Relaxed structures: BeZnSeTe

The Se and Te atoms of BeZnSeTe were arranged in different patterns on the sites that they share. All patterns used one cell of 16 atoms with 8 of these sites, and the atoms and the lattice relaxed.

BeZnSeTe (P2221), relaxed in HSE06 (our DFT code):
{"group": "P222_1", "cell": {"a": 5.62, "b": 5.729, "c": 5.639}, "sites": [["Be", "2b", 0.2293, 0.5, 0.5], ["Se", "2c", 0, 0.2776, 0.75], ["Te", "2d", 0.5, 0.2727, 0.25], ["Zn", "2a", 0.2313, 0, 0]]}

BeZnSeTe (P2221), relaxed in PBEsol (VASP):
{"group": "P222_1", "cell": {"a": 5.584, "b": 5.672, "c": 5.604}, "sites": [["Be", "2b", 0.2289, 0.5, 0.5], ["Se", "2c", 0, 0.2759, 0.75], ["Te", "2d", 0.5, 0.2717, 0.25], ["Zn", "2a", 0.231, 0, 0]]}

BeZnSeTe (P2221), relaxed in r2SCAN (our DFT code):
{"group": "P222_1", "cell": {"a": 5.62, "b": 5.711, "c": 5.642}, "sites": [["Be", "2b", 0.2291, 0.5, 0.5], ["Se", "2c", 0, 0.2752, 0.75], ["Te", "2d", 0.5, 0.2707, 0.25], ["Zn", "2a", 0.2313, 0, 0]]}

BeZnSeTe (P2221), relaxed in r2SCAN+D3(BJ) (our DFT code):
{"group": "P222_1", "cell": {"a": 5.585, "b": 5.68, "c": 5.608}, "sites": [["Be", "2b", 0.2293, 0.5, 0], ["Se", "2c", 0, 0.2756, 0.25], ["Te", "2d", 0.5, 0.2706, 0.75], ["Zn", "2a", 0.2306, 0, 0.5]]}

BeZnSeTe (Ima2), relaxed in PBEsol (VASP):
{"group": "Ima2", "cell": {"a": 7.917, "b": 7.916, "c": 11.343}, "sites": [["Be", "4b", 0.25, 0.0093, 0.4954], ["Be", "4b", 0.25, 0.012, 0.0052], ["Se", "4a", 0, 0, 0.3881], ["Se", "4b", 0.25, 0.2494, 0.6123], ["Te", "4a", 0, 0, 0.885], ["Te", "4b", 0.25, 0.7492, 0.6141], ["Zn", "8c", 0.0093, 0.2388, 0.2499]]}

BeZnSeTe (Ima2), relaxed in r2SCAN (our DFT code):
{"group": "Ima2", "cell": {"a": 7.97, "b": 7.967, "c": 11.419}, "sites": [["Be", "4b", 0.25, 0.0091, 0.4956], ["Be", "4b", 0.25, 0.0119, 0.0051], ["Se", "4a", 0, 0, 0.3875], ["Se", "4b", 0.25, 0.2497, 0.6126], ["Te", "4a", 0, 0, 0.8847], ["Te", "4b", 0.25, 0.749, 0.6146], ["Zn", "8c", 0.0092, 0.239, 0.25]]}

BeZnSeTe (Ima2), relaxed in r2SCAN+D3(BJ) (our DFT code):
{"group": "Ima2", "cell": {"a": 7.921, "b": 7.919, "c": 11.355}, "sites": [["Be", "4b", 0.25, 0.009, 0.4956], ["Be", "4b", 0.25, 0.0119, 0.005], ["Se", "4a", 0, 0, 0.3878], ["Se", "4b", 0.25, 0.2495, 0.6125], ["Te", "4a", 0, 0, 0.8846], ["Te", "4b", 0.25, 0.749, 0.6146], ["Zn", "8c", 0.0095, 0.2386, 0.2499]]}

BeZnSeTe (I-4m2), relaxed in PBEsol (VASP):
{"group": "I-4m2", "cell": {"a": 7.921, "c": 11.34}, "sites": [["Be", "2a", 0, 0, 0], ["Be", "2b", 0, 0, 0.5], ["Be", "4f", 0, 0.5, 0.5098], ["Se", "8i", 0, 0.2509, 0.8879], ["Te", "8i", 0, 0.2505, 0.3849], ["Zn", "8h", 0.2389, 0.2611, 0.75]]}

BeZnSeTe (I-4m2), relaxed in r2SCAN (our DFT code):
{"group": "I-4m2", "cell": {"a": 7.974, "c": 11.417}, "sites": [["Be", "2a", 0, 0, 0], ["Be", "2b", 0, 0, 0.5], ["Be", "4f", 0, 0.5, 0.0095], ["Se", "8i", 0, 0.2512, 0.3874], ["Te", "8i", 0, 0.2502, 0.8846], ["Zn", "8h", 0.239, 0.261, 0.25]]}

BeZnSeTe (I-4m2), relaxed in r2SCAN+D3(BJ) (our DFT code):
{"group": "I-4m2", "cell": {"a": 7.925, "c": 11.352}, "sites": [["Be", "2a", 0, 0, 0], ["Be", "2b", 0, 0, 0.5], ["Be", "4f", 0, 0.5, 0.0095], ["Se", "8i", 0, 0.2511, 0.3877], ["Te", "8i", 0, 0.2503, 0.8846], ["Zn", "8h", 0.2387, 0.2613, 0.25]]}
